Relaxed structures: BSbO4

The crystal structure of BSbO4 was changed from P3121 to Cmcm or P6422. The composition was held, and the atoms and the lattice relaxed within each structure's symmetry.

BSbO4 (P3121), relaxed in PBE (VASP):
{"group": "P3_121", "cell": {"a": 4.757, "c": 11.141}, "sites": [["B", "3a", 0, 0.4552, "2/3"], ["O", "6c", 0.0512, 0.6588, 0.7743], ["O", "6c", 0.1273, 0.7208, 0.3073], ["Sb", "3b", 0, 0.4531, "1/6"]]}

BSbO4 (P3121), relaxed in PBEsol (Quantum ESPRESSO):
{"group": "P3_121", "cell": {"a": 4.657, "c": 11.012}, "sites": [["B", "3a", 0, 0.4476, "2/3"], ["O", "6c", 0.0415, 0.6496, 0.7756], ["O", "6c", 0.1141, 0.7156, 0.3093], ["Sb", "3b", 0, 0.4493, "1/6"]]}

BSbO4 (P3121), relaxed in revTPSS (VASP):
{"group": "P3_121", "cell": {"a": 4.653, "c": 11.065}, "sites": [["B", "3a", 0, 0.4463, "2/3"], ["O", "6c", 0.0378, 0.6474, 0.7759], ["O", "6c", 0.1104, 0.7135, 0.3101], ["Sb", "3b", 0, 0.449, "1/6"]]}

BSbO4 (P3121), relaxed in PBEsol+D3 (SIESTA):
{"group": "P3_121", "cell": {"a": 4.544, "c": 11.032}, "sites": [["B", "3a", 0, 0.4394, "2/3"], ["O", "6c", 0.0178, 0.6358, 0.7766], ["O", "6c", 0.0942, 0.7063, 0.3145], ["Sb", "3b", 0, 0.4457, "1/6"]]}

BSbO4 (P6422), unstable to distortion according to a learned potential, relaxed in PBEsol (Quantum ESPRESSO):
{"group": "P6_422", "cell": {"a": 5.131, "c": 11.512}, "sites": [["B", "3d", 0, 0.5, "5/6"], ["O", "12k", 0.1691, 0.3973, 0.762], ["Sb", "3c", 0, 0.5, "1/3"]]}

BSbO4 (P6422), unstable to distortion according to a learned potential, relaxed in revTPSS (VASP):
{"group": "P6_422", "cell": {"a": 5.163, "c": 11.566}, "sites": [["B", "3d", 0, 0.5, "5/6"], ["O", "12k", 0.1693, 0.3974, 0.7621], ["Sb", "3c", 0, 0.5, "1/3"]]}

BSbO4 (P6422), unstable to distortion according to a learned potential, relaxed in PBEsol+D3 (SIESTA):
{"group": "P6_422", "cell": {"a": 5.094, "c": 11.658}, "sites": [["B", "3d", 0, 0.5, "5/6"], ["O", "12k", 0.161, 0.3843, 0.7623], ["Sb", "3c", 0, 0.5, "1/3"]]}
